Trigonal Hf2TaV3N6 from first principles

Hf2TaV3N6 was modelled from Hf2TaNb3N6 (R32; itself made from NbN by substitution) by replacing Nb by V.

How was it computed?
Our DFT code relaxed the cell in r2SCAN, with our DFT code's soft PAW datasets, plane waves to 500 eV, Gaussian smearing of 0.1 eV. A copy was also relaxed with PBEsol (our DFT code).

Computing times, on virtual CPUs of a shared AMD EPYC server
Method | k-points | One run
r2SCAN (our DFT code) | 7×7×7 | 98 s on 1 CPU
PBEsol (our DFT code) | 7×7×7 | 55 s on 1 CPU
r2SCAN-L (VASP) | 7×7×7 | not given
r2SCAN+SOC (our DFT code) | 7×7×7 | 2.2 min on 2 CPUs
HSE06 (our DFT code) | 7×7×7 | 68 s on 8 CPUs
HSE12+SOC (our DFT code) | 7×7×7 | 6.2 min on 16 CPUs
PBEsol+DMFT (w2dynamics) | 8×8×8 | not given
One run is the wall time to compute the 12-atom cell from scratch, at fixed geometry with those k-points, plus any analysis of its bands, orbitals and charges, which differs between methods. DMFT's k-points and times are for primitive cells, which can have fewer atoms, and one run covers its bands and all the iterations of its loop.

The resistivity is only the part that phonons cause in a perfect, ordered crystal, by the Boltzmann equation with harmonic phonons and no thermal expansion. In tests, half of 74 compounds measured 1.1 to 2 times r2SCAN's value, or 1.2 to 2.1 times PBEsol's, in part from their defects. A quarter measured more, carbides often several times as much, and a few about a third less than was computed. Spin-orbit coupling is left out, and can matter with Hf or Ta: in tests with Ta, W, Re, Ir and Pt, leaving it out put the resistivity 4 to 36% low. With a mean free path under about 3 nm a real metal's resistivity begins to saturate. That is left out, and may be why PBEsol puts titanium's and vanadium's about 25% high. Vanadium's is 60% high in r2SCAN, which makes its coupling too strong. The mean over directions is the inverse of the mean conductivity, and is near a polycrystal's value.

Where are the atoms?
The crystal is trigonal (R32). Its primitive cell in fractional coordinates:
a, b, c = 6.1, 6.1, 6.1 Å; α, β, γ = 49.09°, 49.09°, 49.09°
N 0.9108 0.5831 0.2388
N 0.7612 0.4169 0.0892
N 0.2388 0.9108 0.5831
N 0.0892 0.7612 0.4169
N 0.5831 0.2388 0.9108
N 0.4169 0.0892 0.7612
V 0.1666 0.5 0.8334
V 0.5 0.8334 0.1666
V 0.8334 0.1666 0.5
Hf 0.3333 0.3333 0.3333
Hf 0.6667 0.6667 0.6667
Ta 0 0 0

What is known of its stability?
At 0 K, r2SCAN finds no imaginary vibration in a supercell of 96 atoms.

What does the calculation predict?
Method | Formation energy (eV/atom) | Volume per atom (Å³) | Resistivity from phonons at 300 K (mean over directions), in μΩ cm | Bulk modulus (GPa)
r2SCAN | −1.305 | 9.92 | 82 | n/a
PBEsol | −1.318 | 9.74 | 61 | 311

It has no band gap in r2SCAN, and the states at the Fermi level are mainly V d and Hf d. It has none in HSE06 or HSE12+SOC either. Dynamical mean-field theory (PBEsol+DMFT in w2dynamics; U = 5.8 eV and J = 0.64 eV on V d; a static U of 6 eV on N p) describes the paramagnet at 600 K. Such results depend on U and J, and some true Mott insulators stay metals. The paramagnet is a Fermi liquid. It has a mass enhancement of 1.2 and no large unscreened d moment.